Relaxed structures: Al4PAs3

The P and As atoms of Al4PAs3 were arranged in different patterns on the sites that they share. All patterns used one cell of 16 atoms with 8 of these sites, and the atoms and the lattice relaxed.

Al4PAs3 (Cm), Cm order with 42% unlike pairs, relaxed in PBE (VASP):
{"group": "Cm", "cell": {"a": 13.305, "b": 4.012, "c": 6.95, "beta": 100.03}, "sites": [["Al", "2a", 0.0012, 0, 0.9928], ["Al", "2a", 0.0027, 0.5, 0.5084], ["Al", "2a", 0.2447, 0, 0.7487], ["Al", "2a", 0.2514, 0.5, 0.2501], ["As", "2a", 0.0626, 0.5, 0.1879], ["As", "2a", 0.3118, 0.5, 0.9344], ["As", "2a", 0.3136, 0, 0.4408], ["P", "2a", 0.062, 0, 0.6869]]}

Al4PAs3 (Cm), Cm order with 46% unlike pairs, relaxed in PBE (VASP):
{"group": "Cm", "cell": {"a": 13.899, "b": 8.025, "c": 6.948, "beta": 109.48}, "sites": [["Al", "2a", 0.2429, 0, 0.5056], ["Al", "2a", 0.2451, 0.5, 0.4954], ["Al", "2a", 0.4907, 0.5, 0.9918], ["Al", "2a", 0.4973, 0, 0.0085], ["Al", "4b", 0.2417, 0.2554, 0.005], ["Al", "4b", 0.4916, 0.256, 0.5046], ["As", "2a", 0.1795, 0, 0.1263], ["As", "2a", 0.4316, 0, 0.6299], ["As", "4b", 0.1803, 0.2525, 0.6276], ["As", "4b", 0.4303, 0.2517, 0.1273], ["P", "2a", 0.1812, 0.5, 0.129], ["P", "2a", 0.4291, 0.5, 0.6248]]}

Al4PAs3 (Amm2), relaxed in PBE (VASP):
{"group": "Amm2", "cell": {"a": 4.012, "b": 8.024, "c": 11.349}, "sites": [["Al", "2b", 0.5, 0, 0.0026], ["Al", "2b", 0.5, 0, 0.5078], ["Al", "4d", 0, 0.2446, 0.7507], ["As", "2a", 0, 0, 0.1283], ["As", "4e", 0.5, 0.2494, 0.3779], ["P", "2a", 0, 0, 0.6277]]}
